Crystal record: Hf2Zr3VN6 (P3m1)

This crystal was built from Hf2Zr3TaN6 (P3m1; itself made from HfN by substitution) by replacing Ta by V.

Method
Structure relaxed by PBE in the program Quantum ESPRESSO. Relaxed separately: the machine-learned potential PET-OMAD-S and SCAN (VASP).

Computing times, on virtual CPUs of a shared server
Method | k-points | One run
PBE (Quantum ESPRESSO) | 11×11×2 | 10 min on 8 CPUs
SCAN (VASP) | 11×11×2 | not given
PET-OMAD-S | n/a | under 1 s on 1 CPU
One run is the wall time to compute the 12-atom cell from scratch, at fixed geometry with those k-points, plus any analysis of its bands, orbitals and charges, which differs between methods.

The density of states is a broadened average over interpolated bands, and can be 20% or more from the value at the Fermi level itself.

Structure
The crystal is trigonal (P3m1). Its primitive cell in fractional coordinates:
a, b, c = 3.12, 3.12, 16.277 Å; α, β, γ = 90°, 90°, 120°
N 0.3333 0.6667 0.9984
N 0.3333 0.6667 0.1659
N 0.3333 0.6667 0.3366
N 0.3333 0.6667 0.5089
N 0.3333 0.6667 0.6587
N 0.3333 0.6667 0.8315
Zr 0 0 0.2527
Zr 0.6667 0.3333 0.4219
Zr 0.6667 0.3333 0.7453
Hf 0.6667 0.3333 0.0828
Hf 0 0 0.9136
V 0 0 0.5837

Stability
At 0 K, PET-OMAD-S finds no imaginary vibration in a supercell of 48 atoms.

Properties
Property | PBE | PET-OMAD-S | SCAN
Formation energy (eV/atom) | −1.519 | −1.754 | n/a
Volume per atom (Å³) | 11.44 | 11.04 | 11.24
Bulk modulus (GPa) | n/a | 248 | n/a
Density of states within 0.4 eV of E_F (states/eV per atom) | 0.39 | n/a | 0.35

It has no band gap in PBE, and the states at the Fermi level are mainly Zr d and V d.